Relaxed structures from a DFT study of interstitial Na in ZrSiO4 (I41/amd)

They can include metastable forms and reference structures, such as a clean host or a free molecule. Learned potentials proposed many of the starting structures, and made any amorphous part.

A periodic cell (NaO64Si16Zr16, charge -1), relaxed in HSE06:
97
Lattice="6.6226 -6.6226 5.988 6.6226 6.6226 5.988 -6.6226 -6.6226 5.988" pbc="T T T"
O -1.239 -1.65 2.694
O 1.201 -1.661 2.692
Si -0.018 -1.625 3.763
Zr 3.292 1.595 3.758
O 3.324 -2.873 4.151
O 3.281 -0.463 4.203
O -0.006 -0.406 4.827
O -0.022 -2.798 4.853
Zr -0.113 -4.903 5.26
Si 3.296 -1.687 5.263
O -4.6 -5.006 5.702
O -2.216 -5.032 5.66
O 4.57 -4.957 5.691
O 2.184 -4.688 5.69
O 2.093 1.625 5.682
O 4.519 1.627 5.706
O 2.092 -1.695 6.349
O 4.516 -1.694 6.327
Zr -0.019 -1.696 6.745
Si -3.378 -5.008 6.762
Si 3.377 -4.87 6.772
Zr 6.603 -1.69 6.76
Si 3.297 1.62 6.769
Zr 6.621 4.935 6.775
O -0.022 -6.167 7.198
O 6.602 -6.212 7.186
O 6.596 -3.777 7.197
O -0.083 -3.721 7.243
O 6.613 0.401 7.186
O 6.629 2.835 7.186
O 3.232 -6.2 7.719
O -3.349 -3.781 7.815
O 3.284 0.395 7.83
O -3.369 -6.208 7.857
O 3.393 -3.747 7.914
O 3.321 2.807 7.879
Zr -3.323 -8.303 8.248
Zr 3.291 -8.358 8.254
Si -0.033 -4.979 8.266
Si 6.597 -4.999 8.265
Zr 3.289 -1.665 8.272
Si 6.619 1.617 8.264
O -1.253 -8.319 8.727
O 1.218 -8.317 8.698
O -1.256 -1.653 8.698
O 1.196 -1.702 8.689
O 5.382 -1.689 8.654
O 7.82 -1.719 8.685
O 1.2 -4.966 9.339
O 5.365 -5.039 9.321
O 7.818 -4.99 9.331
O 5.37 1.64 9.293
O 7.843 1.615 9.326
O -1.238 -5.014 9.36
Si -0.006 -8.308 9.759
Zr 3.287 -4.992 9.776
Si -0.026 -1.692 9.755
Si 6.581 -1.715 9.752
Zr 3.299 1.615 9.77
Zr 9.92 1.675 9.763
O 10.019 -2.951 10.107
O 3.294 -9.521 10.18
O 3.289 -7.089 10.151
O 3.276 -2.909 10.205
O 3.257 -0.483 10.162
O 9.865 -0.5 10.295
O -0.002 -9.527 10.836
O -0.004 -7.092 10.836
O 6.545 -2.97 10.777
O -0.027 -2.915 10.823
O -0.02 -0.479 10.834
O 6.566 -0.523 10.816
Zr -0.006 -11.627 11.245
Si 3.289 -8.296 11.243
Si 10.01 -1.829 11.249
Zr -0.02 -5.001 11.259
Zr 6.607 -4.994 11.277
Si 3.25 -1.681 11.258
O 2.077 -5.019 11.688
O 4.497 -5.028 11.681
Na 8.358 -0.038 11.951
O 2.076 -8.296 12.322
O 4.495 -8.281 12.328
O 8.81 -1.995 12.327
O 2.026 -1.683 12.317
O 11.199 -1.741 12.33
O 4.411 -1.664 12.362
Si 3.29 -5.017 12.765
Zr 6.519 -1.779 12.765
O 6.618 -6.283 13.195
O 6.602 -3.89 13.167
O 3.292 -3.791 13.829
O 3.292 -6.223 13.858
Zr 3.288 -8.321 14.235
Si 6.607 -5.063 14.257
O 5.385 -5.037 15.326
O 7.824 -5.029 15.329

A periodic cell (NaO64Si16Zr16, charge +1), relaxed in DD-RSH-CAM:
97
Lattice="6.6226 -6.6226 5.988 6.6226 6.6226 5.988 -6.6226 -6.6226 5.988" pbc="T T T"
Na 1.656 0.184 1.496
O 1.205 -1.606 2.64
O -1.218 -1.701 2.659
Si 0.001 -1.643 3.731
Zr 3.36 1.684 3.747
O 3.319 -0.446 4.13
O 3.325 -2.856 4.162
O 0.034 -2.847 4.808
O -0.025 -0.425 4.798
Zr 0.026 -4.948 5.22
Si 3.31 -1.634 5.236
O -2.049 -4.859 5.596
O 4.491 -4.928 5.629
O 2.106 1.657 5.623
O 2.098 -4.966 5.66
O 4.516 1.669 5.658
O -4.492 -5.017 5.788
O 2.101 -1.634 6.308
O 4.52 -1.63 6.308
Si 3.305 -4.953 6.738
Si -3.165 -4.883 6.732
Zr 0 -1.643 6.733
Zr 6.623 -1.63 6.736
Si 3.296 1.663 6.727
Zr 6.506 4.872 6.706
O 6.561 -3.712 7.139
O 6.625 0.45 7.146
O 6.622 2.854 7.143
O -0.01 -6.163 7.157
O 6.342 -6.114 7.165
O 0.007 -3.741 7.16
O 3.322 -6.163 7.811
O -3.03 -6.115 7.802
O -3.25 -3.712 7.828
O 3.305 -3.741 7.808
O 3.298 0.461 7.81
O 3.288 2.872 7.805
Zr 3.296 -8.266 8.248
Si 0.006 -4.953 8.23
Si 6.477 -4.883 8.236
Zr 3.31 -1.642 8.236
Si 6.623 1.647 8.227
Zr -3.194 -8.374 8.261
O 7.828 -1.638 8.649
O -1.175 -8.307 8.66
O 1.225 -8.256 8.651
O 5.409 -1.651 8.659
O -1.209 -1.631 8.661
O 1.21 -1.634 8.661
O 7.802 -5.017 9.18
O 1.213 -4.965 9.308
O -1.18 -4.928 9.339
O 5.411 1.661 9.283
O 7.833 1.66 9.3
O 5.361 -4.859 9.372
Si 0.034 -8.276 9.735
Zr 3.284 -4.948 9.749
Si 0.002 -1.634 9.732
Si 6.622 -1.646 9.729
Zr 9.928 1.644 9.739
Zr 3.321 1.665 9.716
O 3.281 -9.482 10.154
O 3.319 -7.06 10.15
O 9.909 -2.859 10.151
O 3.277 -2.847 10.16
O 3.337 -0.424 10.17
O 9.93 -0.439 10.158
O 0.025 -9.482 10.805
O 0.004 -7.062 10.797
O -0.014 -2.857 10.806
O 6.654 -2.859 10.802
O -0.008 -0.446 10.839
O 6.616 -0.437 10.806
Zr -0.048 -11.56 11.22
Si 3.312 -8.269 11.227
Zr 0.008 -4.979 11.216
Zr 6.614 -4.958 11.241
Si 9.901 -1.653 11.22
Si 3.311 -1.643 11.236
O 2.101 -4.962 11.657
O 4.523 -4.961 11.673
O 2.106 -8.26 12.306
O 4.526 -8.273 12.297
O 4.53 -1.701 12.308
O 11.11 -1.684 12.296
O 2.107 -1.606 12.328
O 8.71 -1.633 12.305
Si 3.312 -4.976 12.729
Zr 6.638 -1.643 12.71
O 6.637 -6.162 13.146
O 6.647 -3.751 13.151
O 3.31 -6.173 13.81
O 3.313 -3.768 13.813
Zr 3.312 -8.253 14.218
Si 6.638 -4.959 14.229
O 5.418 -4.954 15.298
O 7.829 -4.966 15.332

A periodic cell (NaO64Si16Zr16, net moment 1 μB), relaxed in DD-RSH-CAM:
97
Lattice="6.6226 -6.6226 5.988 6.6226 6.6226 5.988 -6.6226 -6.6226 5.988" pbc="T T T"
O -1.222 -1.692 2.704
O 1.245 -1.617 2.699
Si 0.014 -1.646 3.744
Zr 3.354 1.679 3.745
O 3.328 -0.439 4.139
O 3.332 -2.86 4.165
O 0.03 -2.852 4.824
O -0.012 -0.425 4.814
Zr 0.023 -4.954 5.227
Si 3.314 -1.634 5.232
O -2.059 -4.879 5.605
O 4.477 -4.92 5.62
O 2.101 1.66 5.629
O 2.091 -4.962 5.665
O 4.511 1.66 5.656
O -4.501 -5.008 5.779
O 2.104 -1.637 6.301
O 4.519 -1.627 6.308
Si 3.301 -4.95 6.738
Si -3.185 -4.888 6.733
Zr 0.004 -1.641 6.735
Zr 6.626 -1.626 6.725
Si 3.297 1.664 6.727
Zr 6.507 4.886 6.708
O 6.3 -6.03 7.149
O 6.644 2.777 7.131
O -0.01 -6.157 7.162
O -0.002 -3.74 7.165
O 6.566 -3.663 7.161
O 6.628 0.407 7.168
Na -5.012 -6.486 7.438
O 3.304 -6.152 7.818
O -3.065 -6.112 7.809
O -3.248 -3.709 7.82
O 3.313 -3.737 7.803
O 3.298 0.458 7.808
O 3.289 2.867 7.808
Zr 3.318 -8.264 8.225
Si 0.003 -4.949 8.236
Si 6.477 -4.848 8.238
Zr 3.316 -1.644 8.231
Si 6.627 1.619 8.231
Zr -3.213 -8.374 8.25
O -1.206 -1.621 8.648
O 1.217 -1.634 8.644
O -1.174 -8.295 8.664
O 1.233 -8.259 8.656
O 5.405 -1.641 8.666
O 7.833 -1.641 8.654
O 7.801 -5.006 9.184
O 1.214 -4.956 9.307
O -1.191 -4.935 9.333
O 5.414 1.646 9.294
O 7.833 1.645 9.312
O 5.363 -4.85 9.381
Si 0.037 -8.268 9.736
Zr 3.283 -4.955 9.745
Si 0.007 -1.628 9.721
Si 6.624 -1.645 9.728
Zr 9.926 1.646 9.739
Zr 3.316 1.665 9.716
O 3.305 -2.852 10.15
O 9.902 -2.856 10.146
O 9.907 -0.438 10.147
O 3.29 -9.49 10.16
O 3.318 -7.061 10.15
O 3.337 -0.431 10.17
O 0.022 -9.479 10.8
O 0.015 -7.053 10.796
O -0.009 -2.868 10.757
O 6.649 -2.865 10.792
O 0.012 -0.414 10.788
O 6.617 -0.435 10.803
Zr -0.058 -11.568 11.226
Si 3.317 -8.271 11.223
Zr 6.615 -4.956 11.241
Zr 0.004 -4.95 11.235
Si 3.346 -1.655 11.235
Si 9.87 -1.648 11.219
O 2.112 -4.97 11.651
O 4.528 -4.969 11.676
O 2.113 -8.266 12.304
O 4.53 -8.267 12.293
O 4.577 -1.694 12.291
O 8.659 -1.639 12.281
O 11.026 -1.646 12.318
O 2.192 -1.657 12.353
Si 3.315 -4.982 12.728
Zr 6.636 -1.642 12.723
O 6.641 -6.161 13.151
O 6.641 -3.752 13.151
O 3.304 -6.178 13.806
O 3.33 -3.784 13.819
Zr 3.313 -8.255 14.22
Si 6.638 -4.957 14.231
O 5.417 -4.955 15.296
O 7.836 -4.953 15.323

A periodic cell (NaO64Si16Zr16, charge -1), relaxed in DD-RSH-CAM:
97
Lattice="6.6226 -6.6226 5.988 6.6226 6.6226 5.988 -6.6226 -6.6226 5.988" pbc="T T T"
O -1.231 -1.655 2.693
O 1.193 -1.658 2.69
Si -0.017 -1.619 3.763
Zr 3.284 1.597 3.759
O 3.321 -2.867 4.154
O 3.286 -0.467 4.201
O -0.009 -0.408 4.826
O -0.018 -2.779 4.856
Zr -0.114 -4.9 5.257
Si 3.296 -1.684 5.261
O -4.6 -5.005 5.704
O -2.235 -5.029 5.66
O 4.574 -4.952 5.692
O 2.206 -4.712 5.683
O 2.101 1.622 5.685
O 4.511 1.625 5.706
O 2.1 -1.691 6.347
O 4.51 -1.693 6.325
Si -3.386 -5.006 6.763
Si 3.387 -4.877 6.769
Zr -0.018 -1.692 6.751
Zr 6.603 -1.698 6.764
Si 3.297 1.616 6.771
Zr 6.618 4.94 6.772
O 6.603 -6.206 7.189
O -0.018 -6.147 7.206
O 6.599 -3.785 7.199
O 6.613 0.407 7.183
O 6.626 2.828 7.182
O -0.078 -3.717 7.251
O 3.235 -6.192 7.72
O -3.351 -3.787 7.818
O 3.288 0.399 7.831
O -3.369 -6.2 7.857
O 3.385 -3.754 7.905
O 3.318 2.8 7.876
Zr -3.326 -8.302 8.249
Zr 3.296 -8.359 8.256
Si -0.031 -4.968 8.273
Si 6.597 -5 8.266
Zr 3.284 -1.669 8.271
Si 6.619 1.618 8.26
O -1.251 -8.321 8.736
O 1.216 -8.318 8.709
O -1.253 -1.659 8.701
O 1.19 -1.7 8.69
O 5.386 -1.692 8.654
O 7.817 -1.721 8.679
O 1.196 -4.967 9.344
O 5.37 -5.033 9.318
O 7.813 -4.991 9.33
O 5.373 1.638 9.285
O 7.841 1.62 9.314
O -1.233 -5.008 9.362
Si 6.585 -1.725 9.746
Si -0.006 -8.309 9.762
Zr 3.295 -4.993 9.774
Si -0.026 -1.692 9.754
Zr 3.297 1.613 9.77
Zr 9.922 1.676 9.762
O 10.011 -2.943 10.115
O 3.29 -9.514 10.179
O 3.288 -7.095 10.154
O 3.272 -2.903 10.202
O 3.255 -0.49 10.162
O 9.863 -0.505 10.295
O -0.002 -9.519 10.84
O -0.007 -7.098 10.839
O 6.549 -2.974 10.769
O -0.025 -2.906 10.821
O -0.02 -0.486 10.831
O 6.579 -0.542 10.808
Si 3.29 -8.296 11.242
Zr -0.008 -11.632 11.251
Zr -0.018 -4.993 11.258
Zr 6.605 -4.997 11.269
Si 10.017 -1.82 11.251
Si 3.24 -1.683 11.256
O 2.085 -5.016 11.688
O 4.487 -5.025 11.681
Na 8.347 -0.038 11.959
O 2.085 -8.298 12.321
O 4.487 -8.287 12.328
O 8.832 -1.973 12.335
O 2.025 -1.684 12.315
O 11.202 -1.744 12.327
O 4.389 -1.665 12.362
Si 3.291 -5.017 12.766
Zr 6.514 -1.784 12.764
O 6.614 -6.281 13.196
O 6.605 -3.909 13.165
O 3.291 -3.799 13.831
O 3.291 -6.216 13.856
Zr 3.293 -8.319 14.236
Si 6.606 -5.07 14.257
O 5.393 -5.033 15.327
O 7.815 -5.032 15.331
